Relaxed structures: MgCdZn3Se5

Films of MgCdZn3Se5 with (100) faces were cut to different thicknesses. Each has the bulk's composition, and bare surfaces. Indices refer to the conventional cell of the ordered crystal (Imm2). On the tetragonal axes of the simpler crystal in which Mg and Zn aren't told apart, (100) is of the type {100}. The in-plane lattice was held at the bulk's, and all atoms relaxed.

The (100) surface of MgCdZn3Se5 (Imm2), 4.1 Å film, relaxed in r2SCAN (VASP):
20
Lattice="29.2801 0 0 0 4.0963 0 0 0 15.0394" pbc="T T F"
Se 22.029 0 6.232
Se 27.86 0 6.231
Se 4.713 0 6.323
Se 10.475 0 6.405
Se 16.555 0 6.366
Zn 5.623 2.048 7.242
Zn 17.499 2.048 7.233
Mg 23.094 2.048 7.162
Cd 29.083 2.048 7.204
Zn 11.43 2.048 7.256
Zn 2.859 0 7.807
Cd 14.443 0 7.835
Zn 20.263 0 7.798
Zn 26.07 0 7.784
Mg 8.454 0 7.878
Se 25.115 2.048 8.634
Se 1.915 2.048 8.673
Se 19.353 2.048 8.716
Se 7.389 2.048 8.808
Se 13.22 2.048 8.809

The (100) surface of MgCdZn3Se5 (Imm2), 4.1 Å film, relaxed in PBEsol (VASP):
20
Lattice="29.1288 0 0 0 4.0794 0 0 0 15.0394" pbc="T T F"
Se 21.91 0 6.212
Se 4.695 0 6.31
Se 27.718 0 6.261
Se 10.418 0 6.358
Se 16.476 0 6.358
Zn 5.601 2.04 7.245
Zn 11.362 2.04 7.234
Zn 17.416 2.04 7.238
Mg 22.961 2.04 7.197
Cd 28.935 2.04 7.229
Zn 2.851 0 7.801
Mg 8.397 0 7.842
Cd 14.37 0 7.81
Zn 20.165 0 7.795
Zn 25.926 0 7.805
Se 1.911 2.04 8.682
Se 19.259 2.04 8.73
Se 24.983 2.04 8.681
Se 7.346 2.04 8.828
Se 13.153 2.04 8.779

The (100) surface of MgCdZn3Se5 (Imm2), 6.1 Å film, relaxed in r2SCAN (VASP):
30
Lattice="29.2801 0 0 0 4.0963 0 0 0 17.0789" pbc="T T F"
Se 16.381 0 6.267
Se 4.45 0 6.398
Se 10.347 0 6.358
Se 21.844 0 6.363
Se 27.608 0 6.354
Mg 23.157 2.048 6.805
Zn 11.463 2.048 6.936
Zn 17.473 2.048 6.896
Cd 29.057 2.048 6.869
Zn 5.576 2.048 6.952
Zn 3.233 0 8.539
Mg 8.975 0 8.539
Cd 14.994 0 8.539
Zn 20.694 0 8.539
Zn 26.458 0 8.539
Se 1.799 2.048 8.539
Se 7.399 2.048 8.539
Se 13.271 2.048 8.539
Se 19.245 2.048 8.539
Se 25.02 2.048 8.539
Zn 5.576 2.048 10.127
Zn 11.463 2.048 10.143
Zn 17.473 2.048 10.183
Cd 29.057 2.048 10.21
Mg 23.157 2.048 10.274
Se 4.45 0 10.681
Se 10.347 0 10.721
Se 21.844 0 10.716
Se 27.608 0 10.725
Se 16.381 0 10.812

The (100) surface of MgCdZn3Se5 (Imm2), 6.1 Å film, relaxed in PBEsol (VASP):
30
Lattice="29.1288 0 0 0 4.0794 0 0 0 17.0789" pbc="T T F"
Se 10.31 0 6.347
Se 16.289 0 6.269
Se 4.407 0 6.396
Se 21.699 0 6.353
Se 27.464 0 6.355
Mg 23.029 2.04 6.823
Zn 17.379 2.04 6.915
Cd 28.897 2.04 6.898
Zn 5.533 2.04 6.969
Zn 11.416 2.04 6.961
Zn 3.217 0 8.539
Mg 8.953 0 8.539
Cd 14.939 0 8.539
Zn 20.595 0 8.539
Zn 26.342 0 8.539
Se 1.79 2.04 8.539
Se 7.36 2.04 8.539
Se 13.234 2.04 8.539
Se 19.157 2.04 8.539
Se 24.913 2.04 8.539
Zn 5.533 2.04 10.11
Zn 11.416 2.04 10.118
Zn 17.379 2.04 10.164
Cd 28.897 2.04 10.181
Mg 23.029 2.04 10.256
Se 4.407 0 10.683
Se 10.31 0 10.732
Se 21.699 0 10.726
Se 27.464 0 10.724
Se 16.289 0 10.81

The (100) surface of MgCdZn3Se5 (Imm2), 8.2 Å film, relaxed in r2SCAN (VASP):
40
Lattice="29.2801 0 0 0 4.0963 0 0 0 19.1183" pbc="T T F"
Se 16.423 0 6.233
Se 4.488 0 6.332
Se 10.409 0 6.293
Se 21.8 0 6.35
Se 27.571 0 6.287
Zn 5.54 2.048 7.026
Zn 11.442 2.048 7.013
Zn 17.441 2.048 6.993
Mg 23.049 2.048 6.991
Cd 28.961 2.048 6.982
Mg 8.888 0 8.338
Cd 14.861 0 8.339
Zn 3.147 0 8.356
Zn 20.566 0 8.42
Zn 26.389 0 8.396
Se 1.758 2.048 8.529
Se 7.355 2.048 8.599
Se 24.985 2.048 8.617
Se 13.199 2.048 8.655
Se 19.169 2.048 8.664
Se 4.529 0 10.455
Se 10.345 0 10.501
Se 21.995 0 10.519
Se 27.839 0 10.464
Se 16.398 0 10.589
Zn 5.926 2.048 10.699
Zn 11.749 2.048 10.722
Cd 0.221 2.048 10.779
Zn 17.787 2.048 10.762
Mg 23.528 2.048 10.78
Zn 2.801 0 12.125
Mg 8.409 0 12.127
Cd 14.321 0 12.136
Zn 20.18 0 12.092
Zn 26.082 0 12.105
Se 7.16 2.048 12.768
Se 12.931 2.048 12.831
Se 19.129 2.048 12.786
Se 25.049 2.048 12.825
Se 1.783 2.048 12.885

The (100) surface of MgCdZn3Se5 (Imm2), 8.2 Å film, relaxed in PBEsol (VASP):
40
Lattice="29.1288 0 0 0 4.0794 0 0 0 19.1183" pbc="T T F"
Se 16.31 0 6.238
Se 4.466 0 6.349
Se 10.361 0 6.271
Se 21.664 0 6.335
Se 27.452 0 6.295
Zn 11.379 2.04 7.029
Zn 17.321 2.04 7.017
Cd 28.816 2.04 7.021
Zn 5.511 2.04 7.066
Mg 22.904 2.04 7.051
Mg 8.862 0 8.334
Cd 14.782 0 8.347
Zn 3.136 0 8.37
Zn 20.451 0 8.406
Zn 26.276 0 8.398
Se 1.755 2.04 8.551
Se 7.319 2.04 8.637
Se 24.886 2.04 8.628
Se 13.137 2.04 8.659
Se 19.066 2.04 8.662
Se 4.501 0 10.457
Se 10.321 0 10.49
Se 21.883 0 10.481
Se 27.702 0 10.459
Se 16.319 0 10.567
Zn 5.887 2.04 10.712
Zn 11.711 2.04 10.721
Zn 17.7 2.04 10.748
Cd 0.218 2.04 10.771
Mg 23.426 2.04 10.785
Zn 2.757 0 12.101
Mg 8.339 0 12.068
Cd 14.252 0 12.097
Zn 20.076 0 12.052
Zn 25.944 0 12.09
Se 7.099 2.04 12.784
Se 12.887 2.04 12.823
Se 19.03 2.04 12.77
Se 24.925 2.04 12.847
Se 1.746 2.04 12.88
